Monoclinic AuCu3O2 from first principles

This crystal was derived from InCu3O2 (P2; itself made from Cu2O by substitution) by replacing In by Tl, then replacing Tl by Au.

Method
Structure relaxed by r2SCAN in our DFT code. Relaxed separately: the hybrid HSE06 (our DFT code) and PBEsol (our DFT code).

Computing times, on virtual CPUs of a shared AMD EPYC server
Method | k-points | One run
r2SCAN (our DFT code) | 6×6×3 | 1.9 min on 1 CPU
PBEsol (our DFT code) | 6×6×3 | 82 s on 1 CPU
r2SCAN+rVV10 (our DFT code) | 6×6×3 | 60 s on 1 CPU
HISS (our DFT code) | 4×4×2 | 77 s on 2 CPUs
HSE06 (our DFT code) | 4×4×2 | 68 s on 2 CPUs
HSE06 (VASP) | 3×3×1 | not given
One run is the wall time to compute the 12-atom cell from scratch, at fixed geometry with those k-points, plus any analysis of its bands, orbitals and charges, which differs between methods. Semilocal runs correct the energies, forces and stresses of HISS (our DFT code) and HSE06 (our DFT code) for a coarse k-mesh, and a single run's time leaves them out.

The cell's proportions changed by 34% as it relaxed. The HSE06 k-mesh is coarse, which can put its gap about 0.05 eV off.

Structure
The crystal is monoclinic (P2). Its primitive cell in extended XYZ format, in Å:
12
Lattice="4.3676 0 -0.1284 0 4.2996 0 -0.1734 0 8.8829" pbc="T T T"
O 2.184 2.193 -0.064
O 4.136 0.043 6.715
O 2.097 2.021 4.377
O 0.058 0.043 2.039
Cu 1.138 3.268 0.999
Cu 0.881 1.132 7.831
Cu 3.057 3.268 7.756
Cu 3.313 1.132 0.924
Cu 1.076 1.018 3.218
Cu 3.118 1.018 5.536
Au 0.944 3.181 5.626
Au 3.25 3.181 3.128

Properties
Property | Method and value
Band gap (eV) | r2SCAN gives 0.59, HSE06 gives 1.74, PBEsol gives 0.37
Formation energy (eV/atom) | r2SCAN gives −0.366, HSE06 gives −0.344, PBEsol gives −0.262
Volume per atom (Å³) | r2SCAN gives 13.89, HSE06 gives 14.17, PBEsol gives 13.63
Bulk modulus (GPa) | PBEsol gives 127
Harmonic-mean electron mass (m_e) | r2SCAN gives 1.231, HSE06 gives 1.137
Harmonic-mean hole mass (m_e) | r2SCAN gives 0.42, HSE06 gives 0.48, PBEsol gives 0.26

In r2SCAN the gap is direct. The hybrid HISS in our DFT code disagrees on the band gap, giving 2.52 eV. Local-orbital LDA+U in the program SIESTA disagrees on the harmonic-mean electron mass, giving 0.737 m_e.

Stability
At 0 K, r2SCAN finds no imaginary vibration at the zone centre.